Relaxed structures: LaYAuZn

One point defect at a time was put into LaYAuZn: Y vacancy; Au-on-Y antisite; Au interstitial. The perfect cell has 32 atoms. Its lattice was held, and the atoms relaxed.

A neutral Y vacancy in LaYAuZn (P4mm), 32-atom cell, relaxed in r2SCAN:
{"group": "I4mm", "cell": {"a": 10.354, "c": 14.694}, "sites": [["Au", "8d", 0, 0.2686, 0.8664], ["Au", "8d", 0, 0.2874, 0.3624], ["La", "2a", 0, 0, 0.0065], ["La", "2a", 0, 0, 0.3167], ["La", "4b", 0, 0.5, 0.0075], ["La", "8c", 0.2359, 0.2359, 0.503], ["Y", "2a", 0, 0, 0.7748], ["Y", "4b", 0, 0.5, 0.2354], ["Y", "8c", 0.2482, 0.2482, 0.7554], ["Zn", "8d", 0, 0.2165, 0.6426], ["Zn", "8d", 0, 0.2188, 0.1483]]}

A neutral Y vacancy in LaYAuZn (P4mm), 32-atom cell, relaxed in PBEsol:
{"group": "I4mm", "cell": {"a": 10.226, "c": 14.48}, "sites": [["Au", "8d", 0, 0.2711, 0.8676], ["Au", "8d", 0, 0.2891, 0.3629], ["La", "2a", 0, 0, 0.0055], ["La", "2a", 0, 0, 0.3211], ["La", "4b", 0, 0.5, 0.0108], ["La", "8c", 0.2396, 0.2396, 0.5026], ["Y", "2a", 0, 0, 0.7761], ["Y", "4b", 0, 0.5, 0.2336], ["Y", "8c", 0.2475, 0.2475, 0.7547], ["Zn", "8d", 0, 0.2123, 0.6388], ["Zn", "8d", 0, 0.2153, 0.1496]]}

A neutral Au-on-Y antisite in LaYAuZn (P4mm), 32-atom cell, relaxed in r2SCAN:
{"group": "I4mm", "cell": {"a": 10.354, "c": 14.694}, "sites": [["Au", "2a", 0, 0, 0.2233], ["Au", "8d", 0, 0.256, 0.8567], ["Au", "8d", 0, 0.2776, 0.3659], ["La", "2a", 0, 0, 0.4523], ["La", "2a", 0, 0, 0.9963], ["La", "4b", 0, 0.5, 0.4996], ["La", "8c", 0.2466, 0.2466, 0.506], ["Y", "2a", 0, 0, 0.7519], ["Y", "4b", 0, 0.5, 0.2374], ["Y", "8c", 0.242, 0.242, 0.256], ["Zn", "8d", 0, 0.2324, 0.1397], ["Zn", "8d", 0, 0.2357, 0.6374]]}

A neutral Au-on-Y antisite in LaYAuZn (P4mm), 32-atom cell, relaxed in PBEsol:
{"group": "I4mm", "cell": {"a": 10.226, "c": 14.48}, "sites": [["Au", "2a", 0, 0, 0.2362], ["Au", "8d", 0, 0.2583, 0.8567], ["Au", "8d", 0, 0.2737, 0.3645], ["La", "2a", 0, 0, 0.4632], ["La", "2a", 0, 0, 0.9983], ["La", "4b", 0, 0.5, 0.0011], ["La", "8c", 0.2498, 0.2498, 0.5032], ["Y", "2a", 0, 0, 0.7552], ["Y", "4b", 0, 0.5, 0.2367], ["Y", "8c", 0.2431, 0.2431, 0.2537], ["Zn", "8d", 0, 0.2292, 0.1407], ["Zn", "8d", 0, 0.2326, 0.6352]]}

A neutral Au interstitial in LaYAuZn (P4mm), 32-atom cell, relaxed in PBEsol:
33
Lattice="-7.2308 7.2308 0 -7.2308 -7.2308 0 7.2308 0 7.2402" pbc="T T T"
La -10.889 0.084 0.096
La -7.105 -3.785 0.162
Zn -8.97 -1.899 1.815
Zn -1.472 -2.138 1.934
Au -4.736 1.066 1.916
Zn -5.75 5.311 1.935
Zn -5.415 -5.442 2.039
Zn -5.415 -1.684 1.973
Zn -1.923 1.818 2.008
Zn -8.91 2.137 1.959
Zn -6.416 2.799 1.977
Y -10.791 -0.046 3.36
Y -7.187 -3.626 3.543
Y -7.229 0.138 3.546
Y -3.79 3.603 3.521
Y -3.659 -3.618 3.616
Y 0.013 0.053 3.628
Y -3.285 -0.321 3.76
Y -0.131 -3.448 4.278
Au -1.843 5.396 4.864
Au 1.99 1.632 5.082
Au -1.972 1.873 5.118
Au -2.016 -5.506 5.171
Au -5.446 -1.637 5.169
Au 1.939 -1.578 5.205
Au -5.244 1.618 5.174
Au -1.858 -1.815 5.85
La -0.149 3.751 6.785
La 4.01 -0.324 7.146
La -0.032 -7.065 7.212
La 3.449 -3.603 7.198
La 0.127 0.133 7.218
La 3.45 3.469 7.23
